Computed properties of TaNb3N4 (Cmmm)

The starting structure is that of NbN (Fm-3m), with 1/4 of the Nb replaced by Ta in one ordered arrangement.

We optimised the atoms and lattice with plane-wave PBE in VASP, keeping the symmetry. For comparison we relaxed it with the machine-learned potential PET-MAD-S 1.6.

Computing times, on virtual CPUs of a shared server
Method | k-points | One run
PBE (VASP) | 8×8×12 | 2.9 min on 2 CPUs
r2SCAN (VASP) | 8×8×12 | 4.3 min on 4 CPUs
PET-MAD-S 1.6 | n/a | under 1 s on 1 CPU
One run is the wall time to compute the 8-atom cell from scratch, at fixed geometry with those k-points, plus any analysis of its bands, orbitals and charges, which differs between methods.

A machine-learned potential finds that this structure, once disturbed, distorts and gains at least 94 meV per atom. The density of states is a broadened average over interpolated bands, and can be 20% or more from the value at the Fermi level itself.

The crystal is orthorhombic, Cmmm (No. 65), with a = 6.243 Å, b = 8.839 Å, c = 3.130 Å. Its sites are N 4i (0, 0.247, 0), 4h (0.244, 0, 1/2); Nb 2b (0, 1/2, 0), 4f (1/4, 1/4, 1/2); Ta 2a (0, 0, 0).

Property | PBE | PET-MAD-S 1.6
Formation energy (eV/atom) | −0.969 | −1.105
Volume per atom (Å³) | 10.80 | 10.77
Bulk modulus (GPa) | n/a | 251
Density of states at E_F (states/eV per atom) | 0.46 | n/a

It has no band gap in PBE, and the states at the Fermi level are mainly Nb d.

At 0 K, PET-MAD-S 1.6 finds it unstable, with imaginary vibration at the zone centre (down to 311i cm⁻¹).